Ge3SnS2Se2 (Pmm2)

This crystal was built from Pb3SnS2Se2 (Pmm2; itself made from PbSe by substitution) by replacing Pb by Ge.

How was it computed?
VASP relaxed the cell in r2SCAN, with PBE PAW potentials (S, Ge_d, Se, Sn_d), a 500 eV cutoff, Gaussian smearing of 0.1 eV. That geometry also served for TASK (GPAW). A copy was also relaxed with PBEsol (GPAW) and the machine-learned potential MACE-MPA-0.

Computing times, on virtual CPUs of a shared Intel Xeon server
Method | k-points | One run
r2SCAN (VASP) | 10×7×5 | not given
r2SCAN (GPAW) | 10×7×5 | 3.4 min on 8 CPUs
PBEsol (GPAW) | 10×7×5 | 3.5 min on 2 CPUs
MS2 (VASP) | 10×7×5 | not given
TASK (GPAW) | 10×7×5 | 2.2 min on 4 CPUs
HSE06 (VASP) | 10×6×6 | not given
MACE-MPA-0 | n/a | under 1 s on 1 CPU
One run is the wall time to compute the 8-atom cell from scratch, at fixed geometry with those k-points, plus any analysis of its bands, orbitals and charges, which differs between methods. HSE06 (VASP) takes its exact exchange from every second k-point along each axis.

A machine-learned potential finds that this structure, once disturbed, distorts and gains at least 15 meV per atom. The formation energy's elemental references include the S8 molecule. TASK is a meta-GGA for band gaps, whose exchange depends strongly on the kinetic energy density, with LDA correlation.

Where are the atoms?
The crystal is orthorhombic (Pmm2). Its primitive cell in extended XYZ format, in Å:
8
Lattice="3.8455 0 0 0 0 -5.6639 0 8.5594 0" pbc="T T T"
S 0 4.601 -2.832
S 1.923 2.193 0
Se 0 0.213 -2.832
Se 1.923 6.663 0
Sn 0 4.033 0
Ge 0 8.419 0
Ge 1.923 6.188 -2.832
Ge 1.923 1.928 -2.832

Sn has 4 S at 2.66 to 2.89 and 2 Se at 3.26 Å.

What does the calculation predict?
Band gap (eV): r2SCAN gives 0.00, PBEsol gives 0.00, TASK gives 0.26
Formation energy (eV/atom): r2SCAN gives −0.215, PBEsol gives −0.304, MACE-MPA-0 gives −0.254
Volume per atom (Å³): r2SCAN gives 23.30, PBEsol gives 21.70, MACE-MPA-0 gives 23.31

It has no band gap in r2SCAN.

What is known of its stability?
At 0 K, MACE-MPA-0 finds it unstable, with imaginary vibration at the zone centre (down to 115i cm⁻¹).